Relaxed structures: ScAl

In ScAl, one Sc atom in 16 was replaced by Ti, Hf or Ta. All runs used one cell of 32 atoms, in which the atoms and the lattice relaxed.

Ti substituting for Sc in ScAl (Pm-3m), 1 in 16, relaxed in r2SCAN (VASP):
{"group": "Fm-3m", "cell": {"a": 13.437}, "sites": [["Al", "32f", 0.1225, 0.1225, 0.3775], ["Al", "32f", 0.1244, 0.1244, 0.1244], ["Sc", "4a", 0, 0, 0], ["Sc", "8c", 0.25, 0.25, 0.25], ["Sc", "24d", 0, 0.25, 0.25], ["Sc", "24e", 0, 0, 0.2509], ["Ti", "4b", 0, 0, 0.5]]}

Ti substituting for Sc in ScAl (Pm-3m), 1 in 16, relaxed in PBEsol (VASP):
{"group": "Fm-3m", "cell": {"a": 13.335}, "sites": [["Al", "32f", 0.1226, 0.1226, 0.3774], ["Al", "32f", 0.1245, 0.1245, 0.1245], ["Sc", "4a", 0, 0, 0], ["Sc", "8c", 0.25, 0.25, 0.25], ["Sc", "24d", 0, 0.25, 0.25], ["Sc", "24e", 0, 0, 0.2506], ["Ti", "4b", 0, 0, 0.5]]}

Hf substituting for Sc in ScAl (Pm-3m), 1 in 16, relaxed in r2SCAN (VASP):
{"group": "Fm-3m", "cell": {"a": 13.472}, "sites": [["Al", "32f", 0.1247, 0.1247, 0.1247], ["Al", "32f", 0.1247, 0.1247, 0.3753], ["Hf", "4b", 0, 0, 0.5], ["Sc", "4a", 0, 0, 0], ["Sc", "8c", 0.25, 0.25, 0.25], ["Sc", "24d", 0, 0.25, 0.25], ["Sc", "24e", 0, 0, 0.2509]]}

Ta substituting for Sc in ScAl (Pm-3m), 1 in 16, relaxed in r2SCAN (VASP):
{"group": "Fm-3m", "cell": {"a": 13.436}, "sites": [["Al", "32f", 0.1228, 0.1228, 0.3772], ["Al", "32f", 0.124, 0.124, 0.124], ["Sc", "4a", 0, 0, 0], ["Sc", "8c", 0.25, 0.25, 0.25], ["Sc", "24d", 0, 0.25, 0.25], ["Sc", "24e", 0, 0, 0.2526], ["Ta", "4b", 0, 0, 0.5]]}
